Relaxed structures: Ge3Si

Shear strain was applied to Ge3Si between [0001] and [11-20]. The strain is the decrease of the right angle between them, in hundredths of a radian. Indices refer to the conventional cell of the ordered crystal (R3m). On the cubic axes of the simpler crystal in which Si and Ge aren't told apart, [0001] is of the type <111> and [11-20] is of the type <110>. Only the atoms relaxed in the strained cells.

Ge3Si (R3m), +1.2% shear strain between [0001] and [11-20], relaxed in PBEsol (GPAW):
4
Lattice="-0.0119 -1.9873 3.4421 -0.0119 -1.9873 -3.4421 6.4983 2.0262 -1.1474" pbc="T T T"
Ge 3.273 0.023 -2.295
Si 4.041 -1.964 -1.147
Ge 6.445 -1.947 -1.147
Ge 0.799 -1.986 1.147

Ge3Si (R3m), +2.4% shear strain between [0001] and [11-20], relaxed in PBEsol (GPAW):
4
Lattice="-0.0238 -1.9873 3.4421 -0.0238 -1.9873 -3.4421 6.5102 2.0651 -1.1474" pbc="T T T"
Ge 3.273 0.046 -2.295
Si 4.029 -1.942 -1.148
Ge 6.433 -1.906 -1.147
Ge 0.787 -1.985 1.148

Ge3Si (R3m), +3.6% shear strain between [0001] and [11-20], relaxed in PBEsol (GPAW):
4
Lattice="-0.0358 -1.9873 3.4421 -0.0358 -1.9873 -3.4421 6.5221 2.1041 -1.1474" pbc="T T T"
Ge 3.273 0.069 -2.295
Si 4.017 -1.919 -1.148
Ge 6.421 -1.866 -1.147
Ge 0.775 -1.984 1.148
